Relaxed structures: TiN

A uniaxial stress strained TiN along [111]. Positive strain is tensile. The atoms and the rest of the lattice relaxed, so that the only stress is the imposed one.

TiN (Fm-3m), -2% uniaxial strain along [111], relaxed in PBEsol (our DFT code):
{"group": "R-3m", "cell": {"a": 2.988, "c": 7.136}, "sites": [["N", "3b", 0, 0, 0.5], ["Ti", "3a", 0, 0, 0]]}

TiN (Fm-3m), -2% uniaxial strain along [111], relaxed in RPBE (VASP):
{"group": "R-3m", "cell": {"a": 3.042, "c": 7.265}, "sites": [["N", "3b", 0, 0, 0.5], ["Ti", "3a", 0, 0, 0]]}

TiN (Fm-3m), -2% uniaxial strain along [111], relaxed in r2SCAN (our DFT code):
{"group": "R-3m", "cell": {"a": 3.008, "c": 7.184}, "sites": [["N", "3b", 0, 0, 0.5], ["Ti", "3a", 0, 0, 0]]}

TiN (Fm-3m), -1% uniaxial strain along [111], relaxed in PBEsol (our DFT code):
{"group": "R-3m", "cell": {"a": 2.981, "c": 7.209}, "sites": [["N", "3b", 0, 0, 0.5], ["Ti", "3a", 0, 0, 0]]}

TiN (Fm-3m), -1% uniaxial strain along [111], relaxed in RPBE (VASP):
{"group": "R-3m", "cell": {"a": 3.034, "c": 7.339}, "sites": [["N", "3b", 0, 0, 0.5], ["Ti", "3a", 0, 0, 0]]}

TiN (Fm-3m), -1% uniaxial strain along [111], relaxed in r2SCAN (our DFT code):
{"group": "R-3m", "cell": {"a": 3.0, "c": 7.258}, "sites": [["N", "3b", 0, 0, 0.5], ["Ti", "3a", 0, 0, 0]]}

TiN (Fm-3m), +1% uniaxial strain along [111], relaxed in PBEsol (our DFT code):
{"group": "R-3m", "cell": {"a": 2.965, "c": 7.354}, "sites": [["N", "3b", 0, 0, 0.5], ["Ti", "3a", 0, 0, 0]]}

TiN (Fm-3m), +1% uniaxial strain along [111], relaxed in RPBE (VASP):
{"group": "R-3m", "cell": {"a": 3.019, "c": 7.487}, "sites": [["N", "3b", 0, 0, 0.5], ["Ti", "3a", 0, 0, 0]]}

TiN (Fm-3m), +1% uniaxial strain along [111], relaxed in r2SCAN (our DFT code):
{"group": "R-3m", "cell": {"a": 2.986, "c": 7.404}, "sites": [["N", "3b", 0, 0, 0.5], ["Ti", "3a", 0, 0, 0]]}

TiN (Fm-3m), +2% uniaxial strain along [111], relaxed in PBEsol (our DFT code):
{"group": "R-3m", "cell": {"a": 2.958, "c": 7.427}, "sites": [["N", "3b", 0, 0, 0.5], ["Ti", "3a", 0, 0, 0]]}

TiN (Fm-3m), +2% uniaxial strain along [111], relaxed in RPBE (VASP):
{"group": "R-3m", "cell": {"a": 3.012, "c": 7.561}, "sites": [["N", "3b", 0, 0, 0.5], ["Ti", "3a", 0, 0, 0]]}

TiN (Fm-3m), +2% uniaxial strain along [111], relaxed in r2SCAN (our DFT code):
{"group": "R-3m", "cell": {"a": 2.979, "c": 7.478}, "sites": [["N", "3b", 0, 0, 0.5], ["Ti", "3a", 0, 0, 0]]}

TiN (Fm-3m), +2% uniaxial strain along [111], other dimensions held, relaxed in PBEsol (our DFT code):
{"group": "R-3m", "cell": {"a": 2.973, "c": 7.427}, "sites": [["N", "3b", 0, 0, 0.5], ["Ti", "3a", 0, 0, 0]]}

TiN (Fm-3m), +2% uniaxial strain along [111], other dimensions held, relaxed in RPBE (VASP):
{"group": "R-3m", "cell": {"a": 3.026, "c": 7.561}, "sites": [["N", "3b", 0, 0, 0.5], ["Ti", "3a", 0, 0, 0]]}

TiN (Fm-3m), +2% uniaxial strain along [111], other dimensions held, relaxed in r2SCAN (our DFT code):
{"group": "R-3m", "cell": {"a": 2.993, "c": 7.478}, "sites": [["N", "3b", 0, 0, 0.5], ["Ti", "3a", 0, 0, 0]]}
